Relaxed structures: KNbO3

One point defect at a time was put into KNbO3: O vacancy (6-fold site); K vacancy. The perfect cell has 30 atoms. Its lattice was held, and the atoms relaxed.

A neutral O vacancy (6-fold site) in KNbO3 (Amm2), 30-atom cell, relaxed in PBE (Quantum ESPRESSO):
29
Lattice="5.8197 0 3.9838 -5.8197 0 3.9838 2.9098 -8.6768 0" pbc="T T T"
O 3.103 -8.605 1.955
O 0.084 -5.821 2.025
K 3.02 -5.782 1.987
K 0.115 -2.906 1.993
O 3.035 -2.893 1.995
K -2.787 -0.02 2.002
O 1.492 -7.212 3.984
O 4.509 -7.214 3.984
O 7.474 -7.247 3.984
Nb 5.86 -5.806 3.984
Nb 0.306 -5.63 3.984
O -1.35 -4.418 3.984
O 4.479 -4.358 3.984
O -4.256 -4.304 3.984
O 1.594 -4.308 3.984
Nb -2.834 -2.949 3.984
Nb 3.04 -2.89 3.984
O 4.486 -1.462 3.984
O -4.231 -1.365 3.984
O -1.26 -1.42 3.984
O 1.591 -1.427 3.984
Nb 0.134 -0.065 3.984
Nb 5.776 -0.149 3.984
O 0.084 -5.821 5.943
O 3.103 -8.605 6.013
K 3.02 -5.782 5.981
K 0.115 -2.906 5.975
O 3.035 -2.893 5.972
K -2.787 -0.02 5.966

A neutral K vacancy in KNbO3 (Amm2), 30-atom cell, spin-polarized, relaxed in PBE (Quantum ESPRESSO):
29
Lattice="5.8197 0 3.9838 -5.8197 0 3.9838 2.9098 -8.6768 0" pbc="T T T"
O 0.216 -5.764 1.992
K 2.969 -5.769 1.992
K 0.06 -2.897 1.992
O 3.122 -2.877 1.992
O 0.216 0 1.992
O -1.287 -7.197 3.999
O 1.654 -7.245 4.001
O 4.532 -7.197 3.969
O 7.473 -7.245 3.967
Nb -0.029 -5.83 3.97
Nb 5.791 -5.83 3.998
O -1.232 -4.384 3.987
O 4.587 -4.384 3.981
O -4.143 -4.293 3.981
O 1.677 -4.293 3.987
Nb -2.939 -2.847 3.969
Nb 2.881 -2.847 3.999
O -4.198 -1.48 3.998
O 1.622 -1.48 3.97
O -1.256 -1.432 4.002
O 4.564 -1.432 3.966
Nb -0.045 0 3.981
Nb 5.775 0 3.987
O 3.068 -8.676 5.976
O 0.215 -5.802 5.976
K 2.986 -5.782 5.976
K 0.075 -2.906 5.976
O 3.129 -2.911 5.976
K -2.854 0 5.976
